Relaxed structures: Tb2NiAs2

In Tb2NiAs2, one As atom in 12 (3-fold site) was replaced by P or Sb. All runs used one cell of 30 atoms, in which the atoms and the lattice relaxed.

P substituting for As (3-fold site) in Tb2NiAs2 (P63/mmc), 1 in 12, spin-polarized, relaxed in PBEsol:
{"group": "P-62m", "cell": {"a": 6.996, "c": 14.03}, "sites": [["As", "2c", "1/3", "2/3", 0], ["As", "3g", 0, 0.6668, 0.5], ["As", "6i", 0, 0.3344, 0.2493], ["Ni", "3f", 0, 0.3217, 0], ["Ni", "3g", 0, 0.3333, 0.5], ["P", "1a", 0, 0, 0], ["Tb", "2e", 0, 0, 0.3667], ["Tb", "4h", "1/3", "2/3", 0.3669], ["Tb", "6i", 0, 0.6701, 0.1314]]}

P substituting for As (3-fold site) in Tb2NiAs2 (P63/mmc), 1 in 12, spin-polarized, relaxed in r2SCAN:
{"group": "P-62m", "cell": {"a": 7.067, "c": 14.335}, "sites": [["As", "2c", "1/3", "2/3", 0], ["As", "3g", 0, 0.6667, 0.5], ["As", "6i", 0, 0.3341, 0.2493], ["Ni", "3f", 0, 0.3204, 0], ["Ni", "3g", 0, 0.3333, 0.5], ["P", "1a", 0, 0, 0], ["Tb", "2e", 0, 0, 0.3673], ["Tb", "4h", "1/3", "2/3", 0.3674], ["Tb", "6i", 0, 0.67, 0.1307]]}
